Relaxed structures: TiAu6In

In TiAu6In, every In atom was replaced by Sn or Pb. Each began in the structure of TiAu6In, and the atoms and the lattice relaxed within its symmetry.

TiAu6In (C2/m), relaxed in PBEsol (GPAW):
{"group": "C2/m", "cell": {"a": 9.132, "b": 4.107, "c": 8.224, "beta": 115.88}, "sites": [["Au", "4i", 0.0024, 0.5, 0.245], ["Au", "4i", 0.2452, 0, 0.3647], ["Au", "4i", 0.2454, 0.5, 0.1163], ["In", "2c", 0, 0, 0.5], ["Ti", "2a", 0, 0, 0]]}

TiAu6In (C2/m), relaxed in optPBE-vdW (VASP):
{"group": "C2/m", "cell": {"a": 9.269, "b": 4.178, "c": 8.443, "beta": 115.61}, "sites": [["Au", "4i", 0.0027, 0.5, 0.243], ["Au", "4i", 0.2439, 0, 0.3611], ["Au", "4i", 0.2442, 0.5, 0.1141], ["In", "2c", 0, 0, 0.5], ["Ti", "2a", 0, 0, 0]]}

TiAu6Sn (C2/m), relaxed in PBEsol (GPAW):
{"group": "C2/m", "cell": {"a": 9.101, "b": 4.147, "c": 8.353, "beta": 116.41}, "sites": [["Au", "4i", 0.0034, 0.5, 0.243], ["Au", "4i", 0.2447, 0, 0.3614], ["Au", "4i", 0.2447, 0.5, 0.1139], ["Sn", "2c", 0, 0, 0.5], ["Ti", "2a", 0, 0, 0]]}

TiAu6Sn (C2/m), relaxed in optPBE-vdW (VASP):
{"group": "C2/m", "cell": {"a": 9.141, "b": 4.204, "c": 8.793, "beta": 116.51}, "sites": [["Au", "4i", 0.0036, 0.5, 0.2356], ["Au", "4i", 0.2431, 0, 0.3548], ["Au", "4i", 0.2457, 0.5, 0.1115], ["Sn", "2c", 0, 0, 0.5], ["Ti", "2a", 0, 0, 0]]}

TiAu6Pb (C2/m), relaxed in PBEsol (GPAW):
{"group": "C2/m", "cell": {"a": 9.122, "b": 3.879, "c": 9.073, "beta": 112.52}, "sites": [["Au", "4i", 0.0079, 0.5, 0.7783], ["Au", "4i", 0.2329, 0, 0.3418], ["Au", "4i", 0.2417, 0.5, 0.1088], ["Pb", "2c", 0, 0, 0.5], ["Ti", "2a", 0, 0, 0]]}

TiAu6Pb (C2/m), relaxed in optPBE-vdW (VASP):
{"group": "C2/m", "cell": {"a": 9.123, "b": 3.999, "c": 9.507, "beta": 112.83}, "sites": [["Au", "4i", 0.007, 0.5, 0.7839], ["Au", "4i", 0.2322, 0, 0.3313], ["Au", "4i", 0.2427, 0.5, 0.1058], ["Pb", "2c", 0, 0, 0.5], ["Ti", "2a", 0, 0, 0]]}
